Computed properties of NbTi2Si3C6 (P3m1)

The starting structure is that of SiC (P6_3mc), with 1/3 of the Si replaced by Ti and 1/6 of the Si replaced by Nb in one ordered arrangement.

Method
r2SCAN: meta-GGA DFT (VASP), gave the structure
PBEsol: plane-wave DFT (VASP), relaxed for itself
PET-OMat-S: machine-learned potential, relaxed for itself

Computing times, on virtual CPUs of a shared Intel Xeon server
Method | k-points | One run
r2SCAN (VASP) | 12×12×2 | 3.2 min on 2 CPUs
PBEsol (VASP) | 12×12×2 | 2.8 min on 1 CPU
MGGAC (VASP) | 12×12×2 | 5.7 min on 1 CPU
r2SCAN+rVV10 (VASP) | 12×12×2 | 8.4 min on 1 CPU
HSE06 (VASP) | 12×12×2 | 19 min on 16 CPUs
PET-OMat-S | n/a | under 1 s on 1 CPU
One run is the wall time to compute the 12-atom cell from scratch, at fixed geometry with those k-points, plus any analysis of its bands, orbitals and charges, which differs between methods. HSE06 (VASP) takes its exact exchange from every second k-point along each axis.

The formation energy's elemental references include diamond-cubic C. Optical values are for the mean permittivity over polarisations, from direct transitions, broadened by 0.1 eV or more, and lack excitons, local fields and phonons. They have a k-mesh of their own (16×16×4), which can leave them a few per cent off. Free electrons have Gaussian fillings of 0.2 eV here, and an assumed damping of 0.1 eV. In tests on known metals, the reflectance of orange or red light was typically 5 points off, but up to 30 in coloured ones such as copper and gold.

Structure
The crystal is trigonal (P3m1). Its primitive cell in POSCAR format:
NbTi2Si3C6
1.0
3.202 0 0
-1.601 2.773 0
0 0 16.1295
C Si Ti Nb
6 3 2 1
Direct
0 0 0.8848
0 0 0.3685
0.3333 0.6667 0.6994
0.6667 0.3333 0.2151
0.6667 0.3333 0.5451
0.3333 0.6667 0.0352
0.6667 0.3333 0.3336
0.6667 0.3333 0.6622
0 0 0.0039
0.3333 0.6667 0.1683
0 0 0.498
0.3333 0.6667 0.8322

Stability
At 0 K, PET-OMat-S finds no imaginary vibration in a supercell of 48 atoms.

Properties
Property | Method and value
Formation energy (eV/atom) | r2SCAN gives −0.143, PBEsol gives −0.009, PET-OMat-S gives −0.010
Volume per atom (Å³) | r2SCAN gives 11.93, PBEsol gives 11.79, PET-OMat-S gives 12.13
Reflectance at 589 nm (%) | r2SCAN gives 36.7, PBEsol gives 40.1
Refractive index at 589 nm | r2SCAN gives 3.87, PBEsol gives 3.99

It has no band gap in r2SCAN, and the states at the Fermi level are mainly Nb d and Ti d. It has none in HSE06 either.